Relaxed structures: SrMnZnP

In SrMnZnP, every P atom was replaced by As or Sb. Each began in the structure of SrMnZnP, and the atoms and the lattice relaxed within its symmetry.

SrMnZnP (P4/nmm), spin-polarized, unstable to distortion according to a learned potential, relaxed in PBEsol:
{"group": "P4/nmm", "origin": 2, "cell": {"a": 3.68, "c": 11.573}, "sites": [["Mn", "2a", 0.25, 0.75, 0], ["P", "2c", 0.25, 0.25, 0.1144], ["Sr", "2c", 0.25, 0.25, 0.7514], ["Zn", "2b", 0.25, 0.75, 0.5]]}

SrMnZnP (P4/nmm), spin-polarized, unstable to distortion according to a learned potential, relaxed in HISS (doubtful):
{"group": "P4/nmm", "origin": 2, "cell": {"a": 4.023, "c": 11.894}, "sites": [["Mn", "2a", 0.25, 0.75, 0], ["P", "2c", 0.25, 0.25, 0.1323], ["Sr", "2c", 0.25, 0.25, 0.748], ["Zn", "2b", 0.25, 0.75, 0.5]]}

SrMnZnAs (P4/nmm), spin-polarized, relaxed in HSE06 (doubtful):
{"group": "P4/nmm", "origin": 2, "cell": {"a": 4.108, "c": 11.984}, "sites": [["As", "2c", 0.25, 0.25, 0.1393], ["Mn", "2a", 0.25, 0.75, 0], ["Sr", "2c", 0.25, 0.25, 0.7463], ["Zn", "2b", 0.25, 0.75, 0.5]]}

SrMnZnAs (P4/nmm), spin-polarized, relaxed in HISS (doubtful):
{"group": "P4/nmm", "origin": 2, "cell": {"a": 4.11, "c": 12.046}, "sites": [["As", "2c", 0.25, 0.25, 0.1385], ["Mn", "2a", 0.25, 0.75, 0], ["Sr", "2c", 0.25, 0.25, 0.7441], ["Zn", "2b", 0.25, 0.75, 0.5]]}

SrMnZnSb (P4/nmm), spin-polarized, not the ground state, relaxed in HISS (doubtful):
{"group": "P4/nmm", "origin": 2, "cell": {"a": 4.389, "c": 11.72}, "sites": [["Mn", "2a", 0.25, 0.75, 0], ["Sb", "2c", 0.25, 0.25, 0.1536], ["Sr", "2c", 0.25, 0.25, 0.7324], ["Zn", "2b", 0.25, 0.75, 0.5]]}

SrMnZnAs (P4/nmm), held on the lattice of SrMnZnP, spin-polarized, relaxed in PBEsol:
{"group": "P4/nmm", "origin": 2, "cell": {"a": 3.68, "c": 11.573}, "sites": [["As", "2c", 0.25, 0.25, 0.1285], ["Mn", "2a", 0.25, 0.75, 0], ["Sr", "2c", 0.25, 0.25, 0.7385], ["Zn", "2b", 0.25, 0.75, 0.5]]}

SrMnZnAs (P4/nmm), held on the lattice of SrMnZnP, spin-polarized, relaxed in HSE06 (doubtful):
{"group": "P4/nmm", "origin": 2, "cell": {"a": 3.77, "c": 11.956}, "sites": [["As", "2c", 0.25, 0.25, 0.1434], ["Mn", "2a", 0.25, 0.75, 0], ["Sr", "2c", 0.25, 0.25, 0.738], ["Zn", "2b", 0.25, 0.75, 0.5]]}

SrMnZnAs (P4/nmm), held on the lattice of SrMnZnP, spin-polarized, relaxed in HISS (doubtful):
{"group": "P4/nmm", "origin": 2, "cell": {"a": 3.88, "c": 11.831}, "sites": [["As", "2c", 0.25, 0.25, 0.1445], ["Mn", "2a", 0.25, 0.75, 0], ["Sr", "2c", 0.25, 0.25, 0.7386], ["Zn", "2b", 0.25, 0.75, 0.5]]}
